Relaxed structures from a DFT study of Ca on B's site in BN (P63/mmc)

They can include metastable forms and reference structures, such as a clean host or a free molecule. Learned potentials proposed many of the starting structures, and made any amorphous part.

A periodic cell (B47CaN48, charge -2, atomic moments summing to 0.5 μB), relaxed in r2SCAN+rVV10:
96
Lattice="3.7508 -6.4965 6.5286 -7.5016 0 6.5286 -5.001 -8.662 0" pbc="T T T"
N -3.583 -8.005 1.066
B -1.289 -0.712 1.2
N 0.021 -1.435 1.314
N -3.736 -3.608 1.542
N -1.234 -3.611 1.548
B -2.5 -2.901 1.483
B 0.012 -2.87 1.499
N -2.486 -5.792 1.596
B -1.251 -5.065 1.609
B -3.772 -5.062 1.71
N -4.986 -5.669 2.004
Ca -4.959 -7.717 2.777
N 0.026 -7.228 4.847
N 1.272 -5.065 4.808
B -4.985 -1.462 4.849
B -3.729 -12.29 4.868
N -4.981 -11.566 4.912
N -2.481 -11.567 4.874
B -7.484 -10.121 4.94
B -2.489 -10.125 4.925
N -8.739 -9.4 4.892
N -1.236 -9.396 4.895
B -8.744 -7.953 4.911
B -1.226 -7.943 4.921
B 0.026 -5.784 4.855
N -1.222 -5.06 4.911
B -6.237 -3.628 4.926
B -1.23 -3.624 4.913
N -4.987 -2.909 4.901
N -2.486 -2.905 4.923
B -4.976 -10.128 4.999
N -6.241 -9.4 5.028
N -3.738 -9.409 4.996
N -7.503 -7.226 5.036
N -2.457 -7.214 5.028
B -7.497 -5.787 5.002
B -2.465 -5.787 5.011
B -3.734 -3.63 4.955
B -3.716 -7.939 5.087
B -4.987 -5.778 5.135
N -6.243 -5.066 5.059
N -3.731 -5.068 5.069
B -6.248 -7.94 5.155
N -4.996 -7.226 5.227
N -2.613 -14.489 7.633
B -11.169 -9.382 7.742
B -3.75 -13.751 7.917
N 1.235 -7.974 7.904
B -9.961 -7.258 7.924
N -9.948 -10.147 7.992
B -0.001 -7.23 8.003
N -0.031 -5.788 8.033
N -3.732 -12.289 8.142
N -2.499 -10.092 8.126
B -8.716 -9.398 8.093
B -1.24 -9.393 8.101
N -8.686 -7.957 8.104
N -1.249 -7.947 8.098
B -1.251 -5.067 8.137
N -6.237 -3.608 8.125
B -4.973 -2.903 8.111
N -6.235 -12.283 8.165
B -7.477 -11.562 8.183
B -4.966 -11.571 8.172
N -7.47 -10.122 8.191
N -4.981 -10.118 8.206
B -6.224 -9.397 8.217
B -3.734 -9.386 8.164
N -6.221 -7.951 8.239
N -3.741 -7.94 8.196
B -7.468 -7.228 8.193
B -4.983 -7.22 8.219
B -2.491 -7.226 8.155
N -7.484 -5.779 8.18
N -4.994 -5.776 8.216
N -2.502 -5.785 8.18
B -3.741 -5.063 8.204
B -6.245 -5.049 8.186
N -3.728 -3.626 8.188
B -2.451 -11.555 8.261
N -8.733 -13.732 11.322
B -3.732 -7.958 11.333
N -4.981 -7.238 11.316
N -2.482 -7.241 11.32
B -7.489 -14.453 11.373
N -6.236 -13.728 11.352
B -8.736 -12.296 11.384
B -6.241 -12.29 11.393
N -7.488 -11.564 11.384
N -4.991 -11.562 11.43
B -7.491 -10.121 11.396
B -4.989 -10.122 11.39
N -6.238 -9.4 11.368
N -3.736 -9.405 11.374
B -6.23 -7.953 11.351
B -4.977 -5.788 11.365

A periodic cell (B99CaN100, charge -1), relaxed in r2SCAN+rVV10:
200
Lattice="12.5026 0 0 6.2513 10.8276 0 0 0 13.0573" pbc="T T T"
N 1.389 0.675 1.065
N 11.119 0.679 1.109
B 7.563 10.119 1.199
B 17.443 10.121 1.207
N 6.251 9.409 1.315
B 2.519 1.421 1.382
B 9.983 1.424 1.4
N 8.782 9.358 1.437
N 16.219 9.358 1.408
N 8.71 0.72 1.531
N 5.001 7.229 1.548
B 8.76 7.938 1.548
B 16.241 7.937 1.512
B 6.249 7.972 1.485
B 10.015 10.105 1.531
B 14.986 10.106 1.504
N 3.788 0.719 1.55
B 5.008 1.446 1.632
B 7.49 1.446 1.623
N 2.495 2.882 1.602
N 5.002 2.894 1.636
N 7.498 2.894 1.64
N 10.004 2.884 1.626
B 3.734 3.604 1.623
B 6.25 3.615 1.642
B 8.765 3.605 1.642
N 3.751 5.058 1.622
N 6.25 5.063 1.642
N 11.241 5.079 1.603
N 13.758 5.077 1.577
B 4.998 5.785 1.61
B 7.5 5.786 1.629
B 10.002 5.78 1.62
B 12.5 5.78 1.6
B 14.998 5.779 1.581
N 7.497 7.231 1.57
N 10.004 7.22 1.62
N 12.501 7.227 1.613
N 14.997 7.22 1.576
B 11.253 7.942 1.617
B 13.748 7.942 1.593
N 11.259 9.382 1.627
N 13.742 9.383 1.602
B 12.501 10.109 1.634
N 6.249 0.723 1.661
B 11.281 3.62 1.742
B 13.721 3.619 1.725
N 8.747 5.06 1.657
N 12.503 3.016 2.025
Ca 12.523 0.975 2.733
B 6.25 0.72 4.882
B 8.748 0.721 4.95
N 4.999 1.443 4.905
N 7.501 1.443 4.906
B 5 2.887 4.905
B 7.501 2.887 4.907
N 3.749 3.609 4.943
N 6.25 3.608 4.893
N 8.751 3.609 4.948
B 3.749 5.053 4.904
B 6.25 5.053 4.885
B 8.751 5.053 4.91
N 5 5.776 4.889
N 7.5 5.776 4.893
N 10.001 5.775 4.915
N 12.502 5.773 4.937
N 15.002 5.774 4.911
B 4.999 7.218 4.893
B 7.501 7.218 4.897
B 10.002 7.218 4.884
B 12.501 7.216 4.882
B 15.001 7.217 4.877
N 6.25 7.943 4.926
N 8.75 7.942 4.898
N 11.251 7.939 4.879
N 13.752 7.939 4.876
N 16.253 7.942 4.89
B 8.756 9.382 4.942
B 11.252 9.382 4.879
B 13.75 9.382 4.875
B 16.247 9.382 4.933
N 10 10.106 4.925
N 12.501 10.105 4.877
N 15.003 10.106 4.917
B 3.753 0.721 4.954
B 2.501 2.894 5.033
B 9.999 2.894 5.033
B 11.251 5.055 4.966
B 13.752 5.055 4.965
B 6.25 9.378 5.009
N 7.499 10.112 5.035
N 17.504 10.112 5.028
N 2.5 1.444 5.069
N 10 1.444 5.067
B 12.501 2.907 5.144
N 11.249 3.613 5.087
N 13.754 3.613 5.086
B 1.264 0.722 5.186
B 11.236 0.722 5.18
N 12.501 1.446 5.231
N 1.248 0.73 8.21
N 3.748 0.73 8.174
N 6.248 0.73 8.157
N 8.747 0.73 8.183
N 11.249 0.73 8.216
B 2.498 1.452 8.209
B 4.998 1.452 8.17
B 7.497 1.452 8.174
B 9.997 1.452 8.215
B 12.499 1.452 8.239
N 2.498 2.895 8.206
N 4.998 2.896 8.168
N 7.498 2.896 8.172
N 9.999 2.896 8.211
N 12.5 2.896 8.236
B 3.747 3.618 8.185
B 6.248 3.618 8.168
B 8.749 3.617 8.189
B 11.249 3.618 8.223
B 13.75 3.618 8.222
N 3.747 5.062 8.171
N 6.248 5.062 8.161
N 8.749 5.061 8.174
N 11.249 5.061 8.2
N 13.75 5.061 8.199
B 4.997 5.783 8.165
B 7.499 5.783 8.166
B 9.999 5.783 8.181
B 12.5 5.783 8.193
B 14.999 5.783 8.18
N 4.997 7.228 8.16
N 7.498 7.227 8.16
N 9.999 7.226 8.161
N 12.499 7.226 8.166
N 14.999 7.227 8.161
B 6.248 7.948 8.172
B 8.749 7.948 8.165
B 11.249 7.948 8.161
B 13.749 7.948 8.163
B 16.249 7.949 8.167
N 6.248 9.393 8.184
N 8.748 9.392 8.167
N 11.248 9.392 8.151
N 13.748 9.392 8.155
N 16.249 9.393 8.173
B 7.498 10.114 8.199
B 9.999 10.114 8.168
B 12.498 10.114 8.157
B 14.998 10.114 8.175
B 17.499 10.114 8.204
N 12.502 1.443 11.349
N 6.252 7.936 11.345
B 6.252 9.384 11.336
N 7.502 10.101 11.323
N 17.503 10.102 11.323
B 1.247 0.724 11.396
B 3.748 0.722 11.385
B 6.252 0.721 11.409
B 8.755 0.722 11.385
B 11.256 0.724 11.393
N 2.504 1.444 11.352
N 5.002 1.442 11.4
N 7.501 1.442 11.402
N 9.999 1.444 11.359
B 2.499 2.883 11.407
B 5.001 2.886 11.417
B 7.503 2.886 11.423
B 10.004 2.883 11.418
B 12.503 2.878 11.422
N 3.752 3.608 11.409
N 6.252 3.608 11.42
N 8.751 3.608 11.423
N 11.253 3.606 11.43
N 13.753 3.606 11.421
B 3.751 5.05 11.416
B 8.753 5.05 11.431
B 11.253 5.047 11.445
B 13.753 5.047 11.435
B 6.252 5.051 11.418
N 5.001 5.772 11.401
N 7.502 5.772 11.411
N 10.002 5.772 11.429
N 12.503 5.772 11.429
N 15.003 5.772 11.411
B 5.002 7.216 11.375
B 7.501 7.216 11.385
B 10.002 7.215 11.413
B 12.503 7.214 11.423
B 15.004 7.215 11.398
N 8.752 7.937 11.376
N 11.252 7.938 11.411
N 13.753 7.938 11.401
N 16.253 7.937 11.362
B 8.749 9.383 11.362
B 11.251 9.383 11.404
B 13.754 9.383 11.398
B 16.256 9.383 11.357
N 10.002 10.104 11.375
N 12.503 10.104 11.403
N 15.003 10.104 11.368

A periodic cell (B99CaN100, charge +1, atomic moments summing to 1.6 μB), relaxed in r2SCAN+rVV10:
200
Lattice="12.5026 0 0 6.2513 10.8276 0 0 0 13.0573" pbc="T T T"
N 1.352 0.659 1.282
B 2.531 1.446 1.315
N 12.498 3.007 1.263
B 13.769 3.634 1.303
N 2.506 2.891 1.39
N 9.988 2.893 1.445
B 11.226 3.628 1.353
N 6.25 9.369 1.431
B 7.506 10.073 1.353
N 3.768 0.716 1.483
B 9.985 1.45 1.468
B 3.756 3.612 1.531
N 11.243 5.068 1.5
N 13.756 5.071 1.465
B 12.499 5.783 1.518
B 6.249 7.928 1.54
N 8.761 9.368 1.5
N 16.246 9.374 1.547
B 10.007 10.098 1.529
B 17.501 10.087 1.458
N 6.25 0.72 1.629
N 8.739 0.721 1.563
N 11.177 0.678 1.567
B 5.008 1.445 1.578
B 7.494 1.446 1.609
N 4.998 2.887 1.601
N 7.496 2.888 1.62
B 6.247 3.61 1.625
B 8.74 3.613 1.56
N 3.749 5.051 1.583
N 6.247 5.051 1.631
N 8.746 5.053 1.604
B 5 5.771 1.61
B 7.496 5.772 1.617
B 9.992 5.778 1.585
B 15.008 5.78 1.553
N 4.999 7.213 1.593
N 7.499 7.213 1.593
N 10 7.217 1.625
N 12.501 7.22 1.605
N 15.001 7.218 1.602
B 8.751 7.929 1.581
B 11.25 7.939 1.615
B 13.751 7.94 1.607
B 16.252 7.932 1.581
N 11.253 9.381 1.615
N 13.751 9.383 1.62
B 12.502 10.104 1.619
B 14.998 10.103 1.579
Ca 12.713 1.579 3.007
B 6.253 0.72 4.884
N 4.998 1.442 4.903
N 7.505 1.443 4.9
B 5.003 2.886 4.913
B 7.503 2.886 4.905
N 6.252 3.608 4.882
N 8.757 3.607 4.939
B 3.752 5.054 4.922
B 6.253 5.053 4.885
B 8.754 5.053 4.904
N 5.001 5.774 4.893
N 7.504 5.775 4.878
N 10.006 5.773 4.901
N 12.504 5.773 4.944
N 15.002 5.772 4.918
B 5.002 7.218 4.917
B 7.504 7.218 4.907
B 10.005 7.219 4.882
B 12.505 7.221 4.89
B 15.004 7.219 4.898
N 6.253 7.944 4.947
N 8.753 7.943 4.899
N 11.254 7.94 4.872
N 13.755 7.94 4.882
N 16.255 7.942 4.916
B 11.256 9.383 4.883
B 13.754 9.383 4.889
N 10.002 10.107 4.934
N 12.504 10.106 4.873
N 15.006 10.107 4.937
B 3.757 0.717 4.975
B 8.749 0.719 4.973
N 3.748 3.607 4.955
B 11.254 5.059 4.982
B 13.753 5.06 4.987
B 8.759 9.38 4.977
B 16.25 9.381 4.982
N 2.493 1.441 5.103
N 10.005 1.442 5.103
B 2.51 2.892 5.084
B 9.995 2.89 5.072
N 11.256 3.607 5.117
N 13.748 3.603 5.111
B 6.25 9.375 5.076
N 7.502 10.108 5.113
N 17.505 10.108 5.11
B 1.269 0.705 5.314
B 11.231 0.709 5.278
B 12.498 2.911 5.32
N 12.501 1.442 5.395
N 6.25 0.722 8.15
N 11.251 9.383 8.146
N 1.25 0.72 8.244
N 3.749 0.721 8.184
N 8.75 0.722 8.19
B 2.502 1.443 8.23
B 5 1.444 8.17
B 7.499 1.443 8.169
B 9.998 1.443 8.231
N 2.499 2.887 8.217
N 4.999 2.887 8.167
N 7.5 2.887 8.161
N 10 2.887 8.213
N 12.501 2.888 8.249
B 3.75 3.61 8.191
B 6.25 3.609 8.161
B 8.749 3.609 8.183
B 11.248 3.611 8.235
B 13.753 3.611 8.237
N 3.749 5.053 8.175
N 6.25 5.053 8.155
N 8.75 5.052 8.162
N 11.251 5.052 8.196
N 13.752 5.053 8.201
B 5 5.774 8.168
B 7.5 5.774 8.159
B 10 5.774 8.173
B 12.501 5.776 8.191
B 15.002 5.776 8.184
N 5 7.218 8.172
N 7.5 7.217 8.16
N 10.001 7.217 8.15
N 12.502 7.218 8.159
N 15.002 7.218 8.168
B 6.25 7.938 8.185
B 8.751 7.938 8.167
B 11.251 7.939 8.155
B 13.752 7.94 8.162
B 16.252 7.94 8.181
N 6.25 9.383 8.214
N 8.75 9.382 8.183
N 13.752 9.384 8.155
N 16.252 9.384 8.197
B 7.501 10.101 8.228
B 10.001 10.104 8.176
B 12.501 10.105 8.153
B 15 10.105 8.186
B 17.501 10.103 8.233
N 11.25 0.721 8.251
B 12.501 1.442 8.268
N 12.505 1.443 11.338
B 1.251 0.722 11.357
B 3.755 0.722 11.379
B 6.255 0.722 11.408
B 8.755 0.722 11.407
B 11.258 0.723 11.376
N 2.504 1.444 11.358
N 5.005 1.444 11.396
N 7.504 1.444 11.413
N 10.005 1.443 11.395
B 2.505 2.888 11.358
B 5.005 2.888 11.393
B 7.504 2.887 11.408
B 10.005 2.888 11.386
B 12.505 2.885 11.359
N 3.755 3.61 11.379
N 6.254 3.609 11.41
N 8.754 3.609 11.4
N 11.254 3.609 11.368
N 13.757 3.61 11.357
B 3.754 5.054 11.387
B 6.254 5.053 11.404
B 8.754 5.053 11.401
B 11.255 5.053 11.383
B 13.756 5.054 11.371
N 5.004 5.775 11.401
N 7.504 5.774 11.406
N 10.005 5.775 11.398
N 12.505 5.775 11.383
N 15.006 5.775 11.386
B 5.004 7.218 11.395
B 7.505 7.218 11.395
B 10.005 7.218 11.401
B 12.506 7.219 11.4
B 15.006 7.219 11.397
N 6.254 7.939 11.388
N 8.755 7.94 11.394
N 11.255 7.94 11.408
N 13.756 7.94 11.406
N 16.256 7.94 11.4
B 6.254 9.383 11.378
B 8.755 9.383 11.379
B 11.256 9.384 11.403
B 13.756 9.384 11.411
B 16.256 9.384 11.398
N 7.504 10.104 11.364
N 10.005 10.105 11.387
N 12.506 10.106 11.413
N 15.006 10.105 11.408
N 17.507 10.105 11.389

A periodic cell (B99CaN100, atomic moments summing to 0.8 μB), relaxed in r2SCAN+rVV10:
200
Lattice="12.5026 0 0 6.2513 10.8276 0 0 0 13.0573" pbc="T T T"
Ca 12.557 1.368 0.421
N 6.255 0.715 1.613
B 7.487 1.444 1.647
N 5.006 2.889 1.648
N 7.491 2.892 1.632
B 6.247 3.616 1.629
N 6.249 5.061 1.626
N 8.742 5.06 1.644
B 7.495 5.787 1.633
N 7.5 7.228 1.649
N 10.008 7.212 1.629
B 11.259 7.93 1.64
N 11.267 9.369 1.636
N 13.75 9.372 1.641
B 12.507 10.098 1.63
N 3.803 0.708 1.747
N 8.709 0.716 1.719
B 5.019 1.44 1.663
B 3.756 3.607 1.71
B 8.736 3.616 1.688
N 3.756 5.054 1.674
N 11.241 5.064 1.74
B 5.002 5.785 1.65
B 9.994 5.777 1.663
B 12.503 5.768 1.724
B 15.01 5.773 1.696
N 5.004 7.228 1.667
N 12.507 7.207 1.651
N 15.003 7.213 1.661
B 8.762 7.935 1.673
B 13.754 7.932 1.654
B 16.251 7.94 1.696
B 6.253 7.966 1.693
B 10.023 10.093 1.717
B 14.993 10.1 1.711
N 2.52 2.879 1.826
N 9.972 2.893 1.807
N 13.76 5.057 1.766
N 6.257 9.407 1.784
N 8.782 9.359 1.759
N 16.237 9.373 1.763
N 11.135 0.703 1.94
B 2.545 1.404 1.887
B 9.958 1.429 1.853
B 11.215 3.62 1.888
B 13.779 3.606 1.911
B 7.547 10.118 1.884
B 17.484 10.125 1.873
N 1.37 0.682 1.986
N 12.488 3.02 1.986
B 1.249 0.724 4.93
B 3.751 0.723 4.93
B 6.253 0.723 4.911
B 8.755 0.723 4.923
B 11.257 0.725 4.931
N 5.003 1.444 4.924
N 7.503 1.445 4.918
N 10.002 1.445 4.948
B 2.502 2.886 4.948
B 5.003 2.888 4.922
B 7.503 2.888 4.917
B 10.003 2.887 4.941
B 12.504 2.883 4.948
N 3.753 3.61 4.939
N 6.253 3.61 4.916
N 8.752 3.61 4.931
B 3.752 5.053 4.928
B 6.253 5.054 4.913
B 8.753 5.053 4.92
B 11.253 5.052 4.936
B 13.754 5.052 4.941
N 5.002 5.775 4.92
N 7.503 5.775 4.915
N 10.003 5.775 4.926
N 12.504 5.775 4.936
N 15.004 5.775 4.933
B 5.003 7.219 4.92
B 7.503 7.219 4.917
B 10.003 7.219 4.916
B 12.504 7.218 4.917
B 15.005 7.219 4.921
N 6.253 7.94 4.928
N 8.753 7.94 4.922
N 11.253 7.94 4.913
N 13.754 7.941 4.916
N 16.254 7.94 4.926
B 6.253 9.386 4.934
B 8.752 9.385 4.925
B 11.253 9.385 4.91
B 13.755 9.385 4.91
B 16.256 9.386 4.926
N 7.503 10.105 4.947
N 10.004 10.106 4.926
N 12.504 10.106 4.909
N 15.004 10.106 4.923
N 17.505 10.105 4.943
N 2.503 1.445 4.956
N 12.504 1.444 4.973
N 11.253 3.61 4.956
N 13.755 3.61 4.959
N 1.254 0.718 8.089
N 3.753 0.718 8.136
N 8.755 0.717 8.128
N 11.254 0.717 8.086
B 2.505 1.44 8.101
B 5.004 1.44 8.149
B 7.504 1.439 8.145
B 10.003 1.439 8.098
B 12.505 1.439 8.07
N 2.502 2.884 8.116
N 10.004 2.883 8.119
N 12.504 2.883 8.091
B 3.753 3.605 8.138
B 8.753 3.605 8.142
B 11.253 3.605 8.107
B 13.755 3.606 8.102
N 3.752 5.049 8.15
N 11.253 5.048 8.143
N 13.754 5.048 8.133
B 12.503 5.771 8.142
B 15.004 5.77 8.142
N 5.002 7.215 8.145
B 6.252 7.936 8.131
B 8.753 7.936 8.146
B 16.254 7.935 8.137
N 6.254 9.38 8.108
N 8.755 9.38 8.132
N 16.255 9.379 8.124
B 7.505 10.1 8.096
B 10.005 10.102 8.139
B 15.004 10.1 8.13
B 17.505 10.1 8.093
N 6.254 0.718 8.161
N 5.003 2.884 8.157
N 7.504 2.883 8.157
B 6.254 3.605 8.159
N 6.253 5.049 8.162
N 8.753 5.049 8.161
B 5.002 5.771 8.152
B 7.503 5.771 8.158
B 10.003 5.771 8.154
N 7.502 7.215 8.151
N 10.002 7.214 8.165
N 12.503 7.213 8.162
N 15.004 7.213 8.151
B 11.253 7.936 8.161
B 13.753 7.935 8.154
N 11.255 9.379 8.163
N 13.755 9.379 8.155
B 12.505 10.101 8.157
N 12.503 1.446 11.01
B 1.269 0.714 11.082
B 11.234 0.715 11.09
B 12.502 2.908 11.101
N 2.499 1.444 11.245
N 10.004 1.444 11.246
N 7.501 10.111 11.243
N 17.504 10.111 11.244
B 2.507 2.892 11.285
B 9.996 2.892 11.288
N 11.254 3.609 11.257
N 13.75 3.608 11.257
B 6.251 9.378 11.277
B 3.756 0.72 11.364
B 6.252 0.722 11.443
B 8.748 0.721 11.364
N 4.999 1.444 11.426
N 7.504 1.444 11.426
B 5.002 2.888 11.425
B 7.501 2.888 11.427
N 3.748 3.609 11.39
N 6.251 3.61 11.444
N 8.754 3.609 11.396
B 3.751 5.055 11.421
B 6.252 5.054 11.445
B 8.752 5.055 11.429
B 11.252 5.059 11.371
B 13.753 5.059 11.367
N 5 5.777 11.437
N 7.502 5.777 11.445
N 10.004 5.775 11.431
N 12.503 5.774 11.398
N 15.002 5.775 11.42
B 5 7.22 11.416
B 7.503 7.22 11.422
B 10.003 7.221 11.446
B 12.503 7.221 11.44
B 15.003 7.221 11.435
N 6.251 7.945 11.382
N 8.751 7.944 11.426
N 11.253 7.941 11.448
N 13.753 7.941 11.441
N 16.254 7.944 11.414
B 8.757 9.383 11.364
B 11.254 9.385 11.441
B 13.752 9.385 11.437
B 16.249 9.383 11.359
N 10.001 10.108 11.394
N 12.503 10.107 11.445
N 15.005 10.108 11.39

A periodic cell (B99CaN100, charge -1), relaxed in r2SCAN+rVV10:
200
Lattice="12.5026 0 0 6.2513 10.8276 0 0 0 13.0573" pbc="T T T"
Ca 12.553 1.432 0.622
N 6.251 0.719 1.584
B 5.012 1.442 1.638
B 7.491 1.442 1.631
N 5.002 2.889 1.625
N 7.5 2.889 1.615
B 6.251 3.609 1.605
N 3.753 5.053 1.63
N 6.251 5.053 1.596
N 8.749 5.054 1.615
B 5.001 5.775 1.611
B 7.502 5.775 1.603
B 9.999 5.785 1.633
B 15.007 5.785 1.648
N 5.002 7.217 1.626
N 7.501 7.216 1.62
N 10.005 7.22 1.584
N 12.503 7.227 1.597
N 15.001 7.22 1.597
B 8.759 7.932 1.635
B 11.255 7.941 1.591
B 13.752 7.941 1.598
B 16.247 7.932 1.643
N 11.261 9.379 1.591
N 13.746 9.38 1.594
B 12.503 10.104 1.59
N 3.794 0.714 1.725
N 8.71 0.715 1.707
B 3.738 3.601 1.679
B 8.764 3.603 1.66
N 11.238 5.094 1.715
N 13.768 5.094 1.731
B 12.503 5.786 1.687
B 6.252 7.956 1.672
N 8.781 9.351 1.72
N 16.227 9.351 1.719
B 10.013 10.099 1.685
B 14.994 10.1 1.678
N 2.5 2.885 1.808
N 10.002 2.888 1.775
N 6.254 9.386 1.797
B 2.526 1.405 1.918
B 9.981 1.411 1.86
B 11.27 3.645 1.874
B 13.733 3.646 1.895
B 7.547 10.102 1.912
B 17.464 10.105 1.874
N 11.129 0.652 2.01
N 12.501 3.033 2.041
N 1.385 0.644 2.111
B 1.246 0.725 4.895
B 3.748 0.724 4.919
B 6.252 0.723 4.898
B 8.756 0.724 4.909
B 11.258 0.725 4.893
N 2.503 1.445 4.95
N 5.002 1.444 4.916
N 7.501 1.444 4.909
N 10.001 1.445 4.933
N 12.503 1.444 4.947
B 2.499 2.886 4.93
B 5.001 2.888 4.91
B 7.503 2.888 4.904
B 10.005 2.886 4.918
B 12.503 2.881 4.895
N 3.753 3.61 4.93
N 6.252 3.61 4.906
N 8.751 3.61 4.919
N 11.251 3.61 4.937
N 13.755 3.61 4.943
B 11.253 5.049 4.912
B 13.754 5.049 4.915
B 3.752 5.052 4.911
B 6.252 5.053 4.899
B 8.752 5.052 4.904
N 5.002 5.774 4.908
N 7.502 5.774 4.905
N 10.002 5.775 4.911
N 12.503 5.775 4.914
N 15.005 5.775 4.917
B 5.003 7.219 4.908
B 7.501 7.219 4.908
B 10.002 7.218 4.899
B 12.503 7.217 4.892
B 15.005 7.218 4.901
N 6.252 7.938 4.926
N 8.752 7.939 4.915
N 11.253 7.94 4.894
N 13.754 7.94 4.895
N 16.254 7.939 4.914
B 6.252 9.386 4.926
B 8.749 9.386 4.919
B 11.251 9.385 4.893
B 13.755 9.385 4.89
B 16.258 9.386 4.91
N 7.502 10.103 4.947
N 10.003 10.106 4.917
N 12.503 10.106 4.893
N 15.004 10.106 4.91
N 17.504 10.104 4.937
N 1.249 0.721 8.101
N 3.749 0.721 8.126
N 6.249 0.721 8.142
N 8.749 0.721 8.123
N 11.25 0.721 8.099
B 2.499 1.443 8.102
B 4.999 1.443 8.133
B 7.499 1.443 8.132
B 9.999 1.443 8.101
B 12.5 1.443 8.082
N 2.499 2.887 8.116
N 4.999 2.887 8.143
N 7.499 2.887 8.14
N 9.999 2.887 8.114
N 12.5 2.887 8.1
B 3.749 3.609 8.13
B 6.249 3.608 8.143
B 8.749 3.608 8.127
B 11.249 3.609 8.1
B 13.751 3.609 8.103
N 3.749 5.052 8.143
N 6.249 5.052 8.15
N 8.75 5.052 8.14
N 11.25 5.053 8.124
N 13.751 5.052 8.126
B 4.999 5.774 8.143
B 7.5 5.774 8.142
B 10 5.774 8.132
B 12.501 5.774 8.125
B 15.001 5.774 8.133
N 4.999 7.218 8.141
N 7.499 7.218 8.14
N 10 7.218 8.141
N 12.5 7.218 8.141
N 15.001 7.218 8.142
B 6.249 7.939 8.128
B 8.75 7.939 8.132
B 11.25 7.939 8.138
B 13.75 7.939 8.139
B 16.251 7.939 8.133
N 6.249 9.383 8.115
N 8.75 9.383 8.125
N 11.25 9.383 8.141
N 13.75 9.383 8.141
N 16.25 9.383 8.125
B 7.499 10.104 8.102
B 10 10.105 8.126
B 12.5 10.105 8.138
B 15 10.105 8.124
B 17.501 10.104 8.102
N 12.502 1.444 11.117
B 1.262 0.715 11.165
B 11.238 0.715 11.172
B 12.501 2.904 11.171
N 2.498 1.444 11.277
N 10.002 1.444 11.275
B 2.504 2.891 11.31
B 9.996 2.891 11.308
N 11.252 3.61 11.275
N 13.751 3.609 11.28
B 6.25 9.379 11.309
N 7.501 10.108 11.275
N 17.503 10.108 11.278
B 3.754 0.721 11.368
B 6.251 0.722 11.427
B 8.748 0.721 11.368
N 4.999 1.444 11.409
N 7.502 1.444 11.408
B 5.001 2.888 11.415
B 7.5 2.888 11.414
N 3.748 3.609 11.386
N 6.25 3.609 11.425
N 8.752 3.609 11.382
B 3.75 5.054 11.417
B 6.25 5.054 11.432
B 8.751 5.054 11.414
B 11.251 5.058 11.368
B 13.752 5.058 11.371
N 4.999 5.776 11.427
N 7.501 5.776 11.425
N 10.002 5.775 11.408
N 12.502 5.775 11.387
N 15.001 5.775 11.412
B 5 7.219 11.416
B 7.501 7.219 11.415
B 10.002 7.22 11.428
B 12.502 7.22 11.426
B 15.002 7.22 11.43
N 6.25 7.943 11.384
N 8.751 7.942 11.408
N 11.252 7.941 11.425
N 13.752 7.941 11.427
N 16.252 7.942 11.411
B 8.755 9.383 11.368
B 11.252 9.384 11.425
B 13.751 9.384 11.426
B 16.249 9.383 11.371
N 10 10.107 11.385
N 12.502 10.106 11.425
N 15.003 10.107 11.387
